Crystal record: Ba3Te2O9 (R-3m)

Ba3Te2O9 was built from Ba3W2O9 (R-3m) by replacing W by Te.

The geometry is from HSE06 (VASP, 520 eV cutoff) under symmetry constraints. Single-point runs followed with G0W0@r2SCAN (VASP). Values from r2SCAN (VASP) follow a separate relaxation.

Computing times, on virtual CPUs of a shared Intel Xeon server
Method | k-points | One run
HSE06 (VASP) | 2×2×2 | not given
r2SCAN (VASP) | 5×5×5 | not given
TASK (GPAW) | 5×5×5 | 24 min on 8 CPUs
TASK (VASP) | 5×5×5 | not given
SOGGA11-X (VASP) | 3×3×3 | not given
G0W0@r2SCAN (VASP) | 3×3×3 | not given
evGW@r2SCAN (VASP) | 3×3×3 | not given
One run is the wall time to compute the 14-atom cell from scratch, at fixed geometry with those k-points, plus any analysis of its bands, orbitals and charges, which differs between methods. Semilocal runs correct the energies, forces and stresses of HSE06 (VASP) for a coarse k-mesh, and a single run's time leaves them out.

A machine-learned potential finds that this structure, once disturbed, distorts and gains at least 16 meV per atom. The G0W0@r2SCAN gap is rough, as its basis and k-mesh aren't fully converged. Spin-orbit coupling is left out of the properties listed below, though the crystal holds Te. The HSE06 k-mesh is coarse, which can put its gap about 0.1 eV off.

data_Ba3Te2O9
_symmetry_space_group_name_H-M 'R-3m'
_symmetry_Int_Tables_number 166
_cell_length_a 5.737
_cell_length_b 5.737
_cell_length_c 21.18
_cell_angle_alpha 90
_cell_angle_beta 90
_cell_angle_gamma 120
loop_
_atom_site_label
_atom_site_fract_x
_atom_site_fract_y
_atom_site_fract_z
O1 0 0.5 0
O2 0.1715 0.343 0.102
Ba1 0 0 0
Ba2 0 0 0.2071
Te1 0 0 0.3924

At 0 K, PBEsol in the program VASP finds it unstable, with imaginary vibration at the zone centre (down to 119i cm⁻¹).

Band gap (eV): HSE06 gives 1.57, G0W0@r2SCAN gives 1.85, r2SCAN gives 0.57
Formation energy (eV/atom): HSE06 gives −1.977, r2SCAN gives −2.166
Volume per atom (Å³): HSE06 gives 14.38, r2SCAN gives 14.48
Bulk modulus (GPa): HSE06 gives 99, r2SCAN gives 102

In HSE06 the gap is nearly direct; the valence edge is mainly O p; the conduction edge is mainly O p, Te p and Te s. evGW@r2SCAN tends to overestimate gaps. The self-consistent evGW@r2SCAN in the program VASP gives a band gap of 2.29 eV. SOGGA11-X typically makes a semiconductor's gap 1.6 eV too wide. The hybrid SOGGA11-X in the program VASP disagrees on the band gap, giving 3.49 eV.